Relaxed structures: MnFe3

A uniaxial stress strained MnFe3 along [100]. Positive strain is tensile. Indices refer to the conventional cell of the ordered crystal (Pmma). On the cubic axes of the simpler crystal in which Mn and Fe aren't told apart, [100] is of the type <110>. The atoms and the rest of the lattice relaxed, so that the only stress is the imposed one.

MnFe3 (Pmma), spin-polarized, relaxed in r2SCAN (doubtful):
{"group": "Pmma", "cell": {"a": 4.132, "b": 4.171, "c": 5.842}, "sites": [["Fe", "2e", 0.25, 0, 0.615], ["Fe", "2f", 0.25, 0.5, 0.3824], ["Fe", "2f", 0.25, 0.5, 0.8644], ["Mn", "2e", 0.25, 0, 0.1322]]}

MnFe3 (Pmma), +1.5% uniaxial strain along [100], spin-polarized, relaxed in PBEsol:
{"group": "Pmma", "cell": {"a": 3.982, "b": 3.948, "c": 5.512}, "sites": [["Fe", "2e", 0.25, 0, 0.6241], ["Fe", "2f", 0.25, 0.5, 0.3727], ["Fe", "2f", 0.25, 0.5, 0.8759], ["Mn", "2e", 0.25, 0, 0.1183]]}

MnFe3 (Pmma), +1.5% uniaxial strain along [100], spin-polarized, relaxed in r2SCAN (doubtful):
{"group": "Pmma", "cell": {"a": 4.056, "b": 4.15, "c": 5.939}, "sites": [["Fe", "2e", 0.25, 0, 0.6145], ["Fe", "2f", 0.25, 0.5, 0.382], ["Fe", "2f", 0.25, 0.5, 0.8644], ["Mn", "2e", 0.25, 0, 0.1326]]}

MnFe3 (Pmma), +3% uniaxial strain along [100], spin-polarized, relaxed in PBEsol:
{"group": "Pmma", "cell": {"a": 4.041, "b": 3.946, "c": 5.473}, "sites": [["Fe", "2e", 0.25, 0, 0.6242], ["Fe", "2f", 0.25, 0.5, 0.3726], ["Fe", "2f", 0.25, 0.5, 0.876], ["Mn", "2e", 0.25, 0, 0.1191]]}

MnFe3 (Pmma), +3% uniaxial strain along [100], spin-polarized, relaxed in r2SCAN (doubtful):
{"group": "Pmma", "cell": {"a": 4.116, "b": 4.167, "c": 5.86}, "sites": [["Fe", "2e", 0.25, 0, 0.6147], ["Fe", "2f", 0.25, 0.5, 0.3822], ["Fe", "2f", 0.25, 0.5, 0.8647], ["Mn", "2e", 0.25, 0, 0.1324]]}

MnFe3 (Pmma), +4.5% uniaxial strain along [100], spin-polarized, relaxed in PBEsol:
{"group": "Pmma", "cell": {"a": 4.1, "b": 3.946, "c": 5.437}, "sites": [["Fe", "2e", 0.25, 0, 0.6244], ["Fe", "2f", 0.25, 0.5, 0.3725], ["Fe", "2f", 0.25, 0.5, 0.8761], ["Mn", "2e", 0.25, 0, 0.1198]]}

MnFe3 (Pmma), +4.5% uniaxial strain along [100], spin-polarized, relaxed in r2SCAN (doubtful):
{"group": "Pmma", "cell": {"a": 4.176, "b": 4.186, "c": 5.789}, "sites": [["Fe", "2e", 0.25, 0, 0.6148], ["Fe", "2f", 0.25, 0.5, 0.3825], ["Fe", "2f", 0.25, 0.5, 0.8647], ["Mn", "2e", 0.25, 0, 0.1322]]}

MnFe3 (Pmma), +4.5% uniaxial strain along [100], other dimensions held, spin-polarized, relaxed in PBEsol:
{"group": "Pmma", "cell": {"a": 4.1, "b": 3.95, "c": 5.557}, "sites": [["Fe", "2e", 0.25, 0, 0.6246], ["Fe", "2f", 0.25, 0.5, 0.3722], ["Fe", "2f", 0.25, 0.5, 0.8764], ["Mn", "2e", 0.25, 0, 0.1183]]}

MnFe3 (Pmma), +4.5% uniaxial strain along [100], other dimensions held, spin-polarized, relaxed in r2SCAN (doubtful):
{"group": "Pmma", "cell": {"a": 4.176, "b": 4.013, "c": 5.673}, "sites": [["Fe", "2e", 0.25, 0, 0.6183], ["Fe", "2f", 0.25, 0.5, 0.3828], ["Fe", "2f", 0.25, 0.5, 0.8643], ["Mn", "2e", 0.25, 0, 0.1299]]}
